Relaxed structures: W2Mo2Te5SSe2

In W2Mo2Te5SSe2, one Te atom in 10 (site 4 of 5) was replaced by P, As or Sb. All runs used one cell of 24 atoms, in which the atoms and the lattice relaxed.

W2Mo2Te5SSe2 (Cm), relaxed in rVV10:
{"group": "Cm", "cell": {"a": 28.35, "b": 3.487, "c": 6.031, "beta": 102.23}, "sites": [["Mo", "2a", 0.3796, 0.5, 0.2145], ["Mo", "2a", 0.3801, 0, 0.7136], ["S", "2a", 0.1793, 0, 0.5104], ["Se", "2a", 0.4384, 0, 0.1061], ["Se", "2a", 0.4387, 0.5, 0.6059], ["Te", "2a", 0.0555, 0, 0.3864], ["Te", "2a", 0.0599, 0.5, 0.8941], ["Te", "2a", 0.1926, 0.5, 0.0263], ["Te", "2a", 0.3117, 0.5, 0.4814], ["Te", "2a", 0.312, 0, 0.9783], ["W", "2a", 0.1259, 0.5, 0.3042], ["W", "2a", 0.126, 0, 0.7789]]}

P substituting for Te (site 4 of 5) in W2Mo2Te5SSe2 (Cm), 1 in 10, relaxed in r2SCAN+rVV10:
24
Lattice="-3.405 -5.9189 0.006 6.8284 -0.0106 -0.0059 1.6918 2.9529 13.7093" pbc="T T T"
Se 3.427 -3.952 1.674
Se 0.012 -3.936 1.665
Se 1.706 -0.991 1.669
Se 5.138 -0.997 1.658
Mo -1.688 -4.931 3.274
Mo 1.716 -4.94 3.26
Mo 0.005 -1.972 3.272
Mo 3.428 -1.971 3.265
Te 3.421 -3.951 5.114
Te 0.024 -3.943 5.132
Te 1.715 -0.99 5.121
Te 5.136 -0.985 5.13
Te 1.693 0.978 8.4
Te 3.402 -1.989 8.515
S -0.024 -1.986 8.895
S 5.097 0.962 8.89
W 1.636 -0.955 10.323
W 5.162 -0.973 10.325
W 6.819 1.884 10.318
W 3.382 1.953 10.322
P 1.695 0.979 11.742
Te 3.398 -1.991 12.111
Te -0.012 -1.995 12.222
Te 5.095 0.976 12.216

P substituting for Te (site 4 of 5) in W2Mo2Te5SSe2 (Cm), 1 in 10, relaxed in rVV10:
24
Lattice="-3.4564 -6.0116 0.003 6.9346 -0.0126 -0.0033 1.7225 3.0031 13.7702" pbc="T T T"
Se 5.223 -1.015 1.647
Se 0.016 -3.998 1.653
Se 3.485 -4.015 1.666
Se 1.735 -1.008 1.661
Mo -1.709 -5.008 3.291
Mo 1.745 -5.021 3.276
Mo 0.008 -2.005 3.29
Mo 3.486 -2.003 3.284
Te 0.03 -4.005 5.183
Te 3.476 -4.016 5.162
Te 1.743 -1.008 5.17
Te 5.22 -1.002 5.184
Te 1.723 0.998 8.405
Te 3.457 -2.018 8.525
S -0.02 -2.013 8.915
S 5.179 0.981 8.912
W 1.661 -0.964 10.363
W 5.248 -0.984 10.364
W 6.928 1.913 10.36
W 3.436 1.987 10.363
P 1.724 0.998 11.796
Te 3.454 -2.019 12.179
Te -0.012 -2.022 12.296
Te 5.175 0.993 12.293

As substituting for Te (site 4 of 5) in W2Mo2Te5SSe2 (Cm), 1 in 10, relaxed in r2SCAN+rVV10:
24
Lattice="-3.4153 -5.933 0.0071 6.8459 -0.0089 -0.0061 1.6951 2.9568 13.6582" pbc="T T T"
Se 3.435 -3.96 1.668
Se 0.01 -3.948 1.658
Se 1.712 -0.993 1.663
Se 5.149 -0.998 1.65
Mo 1.719 -4.951 3.25
Mo -1.693 -4.943 3.265
Mo 0.005 -1.978 3.259
Mo 3.436 -1.976 3.256
Te 0.023 -3.951 5.12
Te 3.428 -3.961 5.103
Te 1.717 -0.992 5.108
Te 5.15 -0.986 5.115
Te 1.697 0.978 8.387
Te 3.41 -1.994 8.46
S -0.028 -1.994 8.843
S 5.107 0.962 8.836
W 1.635 -0.986 10.261
W 5.177 -0.974 10.267
W 6.81 1.897 10.255
W 3.414 1.969 10.261
As 1.699 0.98 11.852
Te 3.407 -1.995 12.048
Te -0.017 -2.001 12.165
Te 5.106 0.975 12.159

As substituting for Te (site 4 of 5) in W2Mo2Te5SSe2 (Cm), 1 in 10, relaxed in rVV10:
24
Lattice="-3.4675 -6.0266 0.0073 6.9531 -0.0105 -0.0067 1.7199 3.0037 13.7272" pbc="T T T"
Se 5.23 -1.015 1.641
Se 0.011 -4.01 1.65
Se 3.49 -4.024 1.662
Se 1.738 -1.009 1.657
Mo -1.718 -5.021 3.287
Mo 1.745 -5.032 3.27
Mo 0.004 -2.01 3.28
Mo 3.491 -2.007 3.277
Te 0.026 -4.013 5.173
Te 3.481 -4.026 5.153
Te 1.742 -1.01 5.159
Te 5.232 -1.002 5.17
Te 1.723 0.994 8.399
Te 3.462 -2.027 8.476
S -0.029 -2.026 8.867
S 5.185 0.976 8.86
W 1.656 -1 10.306
W 5.262 -0.988 10.309
W 6.916 1.922 10.299
W 3.467 2.001 10.304
As 1.726 0.995 11.932
Te 3.462 -2.027 12.118
Te -0.018 -2.033 12.245
Te 5.184 0.989 12.238

Sb substituting for Te (site 4 of 5) in W2Mo2Te5SSe2 (Cm), 1 in 10, spin-polarized, relaxed in r2SCAN+rVV10:
24
Lattice="-3.4301 -5.9348 0.0019 6.8547 0.0032 -0.0017 1.7124 2.9652 13.8189" pbc="T T T"
Se 0.003 -3.954 1.718
Se 3.432 -3.95 1.725
Se 1.721 -0.984 1.726
Se 5.145 -0.983 1.715
Mo -1.707 -4.94 3.328
Mo 1.715 -4.942 3.316
Mo 0.002 -1.975 3.313
Mo 3.437 -1.97 3.326
Te 3.424 -3.953 5.17
Te 0.013 -3.946 5.176
Te 1.713 -0.99 5.169
Te 5.155 -0.979 5.178
Te 1.724 0.994 8.478
Te 3.422 -1.979 8.562
S -0.021 -2.001 8.875
S 5.112 0.984 8.873
W 1.582 -0.971 10.323
W 5.253 -0.922 10.33
W 6.806 1.857 10.321
W 3.457 1.995 10.345
Te 3.425 -1.978 12.069
Te -0.01 -1.988 12.266
Sb 1.715 0.99 12.263
Te 5.128 0.988 12.264

Sb substituting for Te (site 4 of 5) in W2Mo2Te5SSe2 (Cm), 1 in 10, spin-polarized, relaxed in rVV10:
24
Lattice="-3.4827 -6.0326 0.0049 6.9654 -0.0001 -0.0043 1.7333 3.0101 13.8524" pbc="T T T"
Se 0.002 -4.022 1.701
Se 3.487 -4.02 1.708
Se 1.747 -1.003 1.709
Se 5.226 -1.004 1.695
Mo -1.734 -5.022 3.342
Mo 1.743 -5.028 3.326
Mo -0.001 -2.01 3.324
Mo 3.492 -2.006 3.336
Te 0.016 -4.012 5.219
Te 3.478 -4.022 5.21
Te 1.738 -1.009 5.209
Te 5.239 -0.998 5.22
Te 1.749 1.008 8.465
Te 3.473 -2.018 8.557
S -0.027 -2.037 8.882
S 5.189 0.993 8.877
W 1.603 -0.989 10.343
W 5.338 -0.941 10.346
W 6.913 1.881 10.339
W 3.508 2.024 10.361
Te 3.48 -2.014 12.115
Te -0.014 -2.025 12.321
Sb 1.741 1.004 12.315
Te 5.206 0.999 12.316
